Crystal record: TaNbMoPt (F-43m)

TaNbMoPt was derived from TaNbMoRu (F-43m; itself made from Nb2WRu by substitution) by replacing Ru by Pt.

PBEsol: plane-wave DFT, gave the structure
SevenNet-0: machine-learned potential, relaxed for itself

Computing times, on virtual CPUs of a shared Intel Xeon (Granite Rapids) server
Method | k-points | One run
PBEsol | 11×11×11 | 24 s on 1 CPU
r2SCAN | 11×11×11 | 16 s on 1 CPU
SevenNet-0 | n/a | under 1 s on 1 CPU
One run is the wall time to compute the 4-atom cell from scratch, at fixed geometry with those k-points, plus any analysis of its bands, orbitals and charges, which differs between methods.

The plasma energy is the unscreened one, from the bands' slopes on the Fermi surface, which was sampled on a fine grid of its own, and not on the k-mesh. It is not the plasmon's energy, which is shifted by transitions between bands. Among metals that have been measured, Drude fits to optical data mostly come within 10% of such values for simple and noble metals. They are up to about 40% lower for transition metals and their compounds, and lower still for strongly correlated ones. Spin-orbit coupling can matter with Pt and Ta: in tests on metals with 5d elements, it lowered the plasma energy by 5% typically and 17% at most. The product ρλ of resistivity and mean free path follows from the Fermi surface alone, which was sampled on a fine grid of its own, and not on the k-mesh. It assumes one mean free path λ for all electrons, and gives neither ρ nor λ by itself. The smaller it is, the less resistivity a thin film's or wire's surfaces add. As a guide to real films it is rough: among metals that have been measured, fits to resistivity against thickness match it for some, and are larger for most, at times tenfold. Spin-orbit coupling can matter with Pt and Ta: in tests on W and Pt, it raised ρλ by 10 to 25%.

Property | Method and value
Formation energy (eV/atom) | PBEsol gives −0.079, SevenNet-0 gives −0.288
Volume per atom (Å³) | PBEsol gives 16.31, SevenNet-0 gives 16.82
Drude plasma energy (mean over directions), in eV | PBEsol gives 5.15
Resistivity times mean free path, ρλ (mean over directions), in 10⁻¹⁶ Ω m² | PBEsol gives 7.11

It has no band gap in PBEsol, and the states at the Fermi level are mainly Mo d and Nb d.

At 0 K, PBEsol finds an imaginary vibration in a supercell of 256 atoms, which may only come from too few k-points, though r2SCAN in a DFT program finds no imaginary vibration at the zone centre.

The crystal is cubic (F-43m). Its primitive cell in extended XYZ format, in Å:
4
Lattice="0 3.1952 3.1952 3.1952 0 3.1952 3.1952 3.1952 0" pbc="T T T"
Nb 1.598 1.598 1.598
Mo 4.793 4.793 4.793
Pt 3.195 3.195 3.195
Ta 0 0 0